Relaxed structures: Pu

In pure Pu, every Pu atom was replaced by Sc, Y, La or Lu. Each began in the structure of Pu, and the atoms and the lattice relaxed within its symmetry.

Pu (P63/m), spin-polarized, relaxed in PBEsol (doubtful):
{"group": "P6_3/m", "cell": {"a": 5.958, "c": 4.962}, "sites": [["Pu", "2d", "1/3", "2/3", 0.75], ["Pu", "6h", 0.074, 0.7279, 0.25]]}

Pu (P63/m), spin-polarized, relaxed in LDA (doubtful):
{"group": "P6_3/m", "cell": {"a": 5.858, "c": 4.908}, "sites": [["Pu", "2d", "1/3", "2/3", 0.75], ["Pu", "6h", 0.0743, 0.7292, 0.25]]}

La (P63/m), relaxed in PBEsol:
{"group": "P6_3/m", "cell": {"a": 7.33, "c": 5.926}, "sites": [["La", "2d", "1/3", "2/3", 0.75], ["La", "6h", 0.1658, 0.8325, 0.25]]}

La (P63/m), relaxed in LDA:
{"group": "P6_3/m", "cell": {"a": 7.17, "c": 5.854}, "sites": [["La", "2d", "1/3", "2/3", 0.75], ["La", "6h", 0.1661, 0.3333, 0.25]]}

La (P63/m), relaxed in r2SCAN (doubtful: this method may have relaxed the cell to another structure than the given one):
{"group": "P6_3/m", "cell": {"a": 7.506, "c": 6.111}, "sites": [["La", "2d", "1/3", "2/3", 0.75], ["La", "6h", 0.1243, 0.7889, 0.25]]}
